Relaxed structures: BaLaPd2As2

One point defect at a time was put into BaLaPd2As2: Ba vacancy; La vacancy; O interstitial. The perfect cell has 24 atoms. Its lattice was held, and the atoms relaxed.

A neutral Ba vacancy in BaLaPd2As2 (P-3m1), 24-atom cell, relaxed in r2SCAN:
{"group": "P-3m1", "cell": {"a": 8.761, "c": 8.784}, "sites": [["As", "2d", "1/3", "2/3", 0.2714], ["As", "6i", 0.1668, 0.3335, 0.7254], ["Ba", "3e", 0, 0.5, 0], ["La", "1b", 0, 0, 0.5], ["La", "3f", 0, 0.5, 0.5], ["Pd", "2d", "1/3", "2/3", 0.7321], ["Pd", "6i", 0.1661, 0.3322, 0.263]]}

A neutral Ba vacancy in BaLaPd2As2 (P-3m1), 24-atom cell, relaxed in PBEsol:
{"group": "P-3m1", "cell": {"a": 8.664, "c": 8.667}, "sites": [["As", "2d", "1/3", "2/3", 0.2729], ["As", "6i", 0.1664, 0.3329, 0.7248], ["Ba", "3e", 0, 0.5, 0], ["La", "1b", 0, 0, 0.5], ["La", "3f", 0, 0.5, 0.5], ["Pd", "2d", "1/3", "2/3", 0.7333], ["Pd", "6i", 0.1662, 0.3324, 0.2628]]}

A neutral La vacancy in BaLaPd2As2 (P-3m1), 24-atom cell, relaxed in r2SCAN:
{"group": "P-3m1", "cell": {"a": 8.761, "c": 8.784}, "sites": [["As", "2d", "1/3", "2/3", 0.2677], ["As", "6i", 0.1672, 0.3343, 0.7286], ["Ba", "1a", 0, 0, 0], ["Ba", "3e", 0, 0.5, 0], ["La", "3f", 0, 0.5, 0.5], ["Pd", "2d", "1/3", "2/3", 0.7345], ["Pd", "6i", 0.1656, 0.3313, 0.2724]]}

A neutral La vacancy in BaLaPd2As2 (P-3m1), 24-atom cell, relaxed in PBEsol:
{"group": "P-3m1", "cell": {"a": 8.664, "c": 8.667}, "sites": [["As", "2d", "1/3", "2/3", 0.2695], ["As", "6i", 0.1663, 0.3326, 0.727], ["Ba", "1a", 0, 0, 0], ["Ba", "3e", 0, 0.5, 0], ["La", "3f", 0, 0.5, 0.5], ["Pd", "2d", "1/3", "2/3", 0.7334], ["Pd", "6i", 0.166, 0.332, 0.2717]]}

A neutral O interstitial in BaLaPd2As2 (P-3m1), 24-atom cell, relaxed in r2SCAN:
{"group": "P3m1", "cell": {"a": 8.761, "c": 8.784}, "sites": [["As", "1a", 0, 0, 0.2376], ["As", "1b", "1/3", "2/3", 0.7131], ["As", "3d", 0.0007, 0.5003, 0.2703], ["As", "3d", 0.3349, 0.1674, 0.7292], ["Ba", "1c", "2/3", "1/3", 0.9934], ["Ba", "3d", 0.1732, 0.3463, 0.9896], ["La", "1c", "2/3", "1/3", 0.4958], ["La", "3d", 0.1598, 0.3195, 0.4938], ["O", "1a", 0, 0, 0.4531], ["Pd", "1a", 0, 0, 0.7542], ["Pd", "1b", "1/3", "2/3", 0.2655], ["Pd", "3d", 0.0005, 0.5003, 0.7228], ["Pd", "3d", 0.3329, 0.1665, 0.2478]]}

A neutral O interstitial in BaLaPd2As2 (P-3m1), 24-atom cell, relaxed in PBEsol:
{"group": "P3m1", "cell": {"a": 8.664, "c": 8.667}, "sites": [["As", "1a", 0, 0, 0.2343], ["As", "1b", "1/3", "2/3", 0.7091], ["As", "3d", 0.0005, 0.5003, 0.2723], ["As", "3d", 0.3346, 0.1673, 0.7298], ["Ba", "1c", "2/3", "1/3", 0.9941], ["Ba", "3d", 0.1739, 0.3479, 0.9893], ["La", "1c", "2/3", "1/3", 0.4967], ["La", "3d", 0.1595, 0.3191, 0.4933], ["O", "1a", 0, 0, 0.4547], ["Pd", "1a", 0, 0, 0.7553], ["Pd", "1b", "1/3", "2/3", 0.2651], ["Pd", "3d", 0.0007, 0.5003, 0.723], ["Pd", "3d", 0.3334, 0.1667, 0.2468]]}
